Trigonal Ba3CaMg2B3O9F3 from first principles

This crystal was derived from BaZnBO3F (P-6) by replacing 66.7% of the Zn by Mg in an ordered pattern, then replacing Zn by Ca.

Quantum ESPRESSO relaxed the cell in PBE, with GBRV 1.5 ultrasoft PBE pseudopotentials, cutoffs of 45 Ry for the orbitals and 360 Ry for the density, and Gaussian smearing of 0.02 eV. That geometry also served for the hybrid HSE06@PBE (GPAW). A copy was also relaxed with the machine-learned potential SevenNet-0.

Computing times, on virtual CPUs of a shared server
Method | k-points | One run
PBE (Quantum ESPRESSO) | 3×3×3 | 2.7 min on 4 CPUs
r2SCAN+rVV10 (VASP) | 3×3×3 | not given
HSE06@PBE (GPAW) | 2×2×2 | not given
SevenNet-0 | n/a | under 1 s on 1 CPU
One run is the wall time to compute the 21-atom cell from scratch, at fixed geometry with those k-points, plus any analysis of its bands, orbitals and charges, which differs between methods.

data_Ba3CaMg2B3O9F3
_symmetry_space_group_name_H-M 'R3'
_symmetry_Int_Tables_number 146
_cell_length_a 9.129
_cell_length_b 9.129
_cell_length_c 12.647
_cell_angle_alpha 90
_cell_angle_beta 90
_cell_angle_gamma 120
loop_
_atom_site_label
_atom_site_fract_x
_atom_site_fract_y
_atom_site_fract_z
B1 0.3381 0.325 0.3333
O1 0.1629 0.2564 0.3295
O2 0.3865 0.2209 0.0013
O3 0.1457 0.2586 0.0024
F1 0 0 0.1667
F2 0 0 0.4893
F3 0 0 0.8434
Mg1 0 0 0.3295
Ca1 0 0 0.6665
Mg2 0 0 0.0036
Ba1 0.3318 0.0007 0.1672

Ca has 2 F at 2.24 and 3 O at 2.23 Å; Mg has 2 F at 2.02 to 2.06 and 3 O at 2.05 Å; B has 3 O at 1.39 to 1.40 Å.

At 0 K, SevenNet-0 finds no imaginary vibration at the zone centre.

Property | Method and value
Band gap (eV) | PBE gives 4.01, HSE06@PBE gives 5.63
Formation energy (eV/atom) | PBE gives −2.982, SevenNet-0 gives −3.011
Volume per atom (Å³) | PBE gives 14.49, SevenNet-0 gives 14.58
Bulk modulus (GPa) | SevenNet-0 gives 74
Harmonic-mean electron mass (m_e) | PBE gives 0.510

In PBE the gap is indirect; the valence edge is mainly O p.